Relaxed structures: SrWO4

Hydrostatic pressure was applied to SrWO4. The atoms and the lattice relaxed at each pressure.

SrWO4 (I41/a), at 2.5 GPa, relaxed in PBEsol (GPAW):
{"group": "I4_1/a", "origin": 2, "cell": {"a": 5.358, "c": 11.671}, "sites": [["O", "16f", 0.1478, 0.4846, 0.7096], ["Sr", "4a", 0, 0.25, 0.125], ["W", "4b", 0, 0.25, 0.625]]}

SrWO4 (I41/a), at 5 GPa, relaxed in PBEsol (GPAW):
{"group": "I4_1/a", "origin": 2, "cell": {"a": 5.317, "c": 11.517}, "sites": [["O", "16f", 0.1521, 0.4839, 0.7107], ["Sr", "4a", 0, 0.25, 0.125], ["W", "4b", 0, 0.25, 0.625]]}

SrWO4 (I41/a), at 7.5 GPa, relaxed in PBEsol (GPAW):
{"group": "I4_1/a", "origin": 2, "cell": {"a": 5.283, "c": 11.378}, "sites": [["O", "16f", 0.1559, 0.4831, 0.7117], ["Sr", "4a", 0, 0.25, 0.125], ["W", "4b", 0, 0.25, 0.625]]}

SrWO4 (I41/a), at 10 GPa, relaxed in PBEsol (GPAW):
{"group": "I4_1/a", "origin": 2, "cell": {"a": 5.253, "c": 11.246}, "sites": [["O", "16f", 0.1596, 0.4822, 0.7127], ["Sr", "4a", 0, 0.25, 0.125], ["W", "4b", 0, 0.25, 0.625]]}
